Ga6Te2Se3S (P3m1)

This crystal was derived from In6Te2Se3S (P3m1; itself made from InSe by substitution) by replacing In by Ga.

We optimised the atoms and lattice with plane-wave rev-vdW-DF2 in VASP, keeping the symmetry. For comparison we relaxed it with the hybrid HSE06+D3(BJ) (VASP) and the machine-learned potential SevenNet-0+D3(BJ).

Computing times, on virtual CPUs of a shared Intel Xeon server
Method | k-points | One run
rev-vdW-DF2 (VASP) | 7×7×1 | not given
r2SCAN+D3(BJ) (VASP) | 7×7×1 | not given
TASK (GPAW) | 7×7×1 | 3 min on 2 CPUs
B1WC (VASP) | 4×4×1 | not given
HSE06+D3(BJ) (VASP) | 4×4×1 | not given
SevenNet-0+D3(BJ) | n/a | under 1 s on 1 CPU
One run is the wall time to compute the 12-atom cell from scratch, at fixed geometry with those k-points, plus any analysis of its bands, orbitals and charges, which differs between methods. Semilocal runs correct the energies, forces and stresses of HSE06+D3(BJ) (VASP) for a coarse k-mesh, and a single run's time leaves them out.

Spin-orbit coupling is left out of the properties listed below, though the crystal holds Te. The formation energy's elemental references include the S8 molecule. HSE06+D3(BJ) (VASP): In tests on layered crystals, this functional made a layer's own lattice about 1% too small, and put the layers about 3% too close. The HSE06+D3(BJ) k-mesh is coarse, which can put its gap about 0.05 eV off.

The crystal is trigonal (P3m1). Its primitive cell in fractional coordinates:
a, b, c = 3.878, 3.878, 24.103 Å; α, β, γ = 90°, 90°, 120°
S 0.3333 0.6667 0.486
Se 0 0 0.8251
Se 0.6667 0.3333 0.9549
Se 0.6667 0.3333 0.1514
Ga 0 0 0.1039
Ga 0 0 0.002
Ga 0.6667 0.3333 0.4458
Ga 0.6667 0.3333 0.3441
Ga 0.3333 0.6667 0.7776
Ga 0.3333 0.6667 0.6762
Te 0 0 0.6191
Te 0.3333 0.6667 0.287

Property | Method and value
Band gap (eV) | rev-vdW-DF2 gives 0.37, HSE06+D3(BJ) gives 1.35
Formation energy (eV/atom) | rev-vdW-DF2 gives −0.477, HSE06+D3(BJ) gives −0.567, SevenNet-0+D3(BJ) gives −0.483
Volume per atom (Å³) | rev-vdW-DF2 gives 26.16, HSE06+D3(BJ) gives 24.68, SevenNet-0+D3(BJ) gives 25.60
Bulk modulus (GPa) | rev-vdW-DF2 gives 29, SevenNet-0+D3(BJ) gives 27

In rev-vdW-DF2 the gap is nearly direct.

At 0 K, rev-vdW-DF2 finds no imaginary vibration at the zone centre.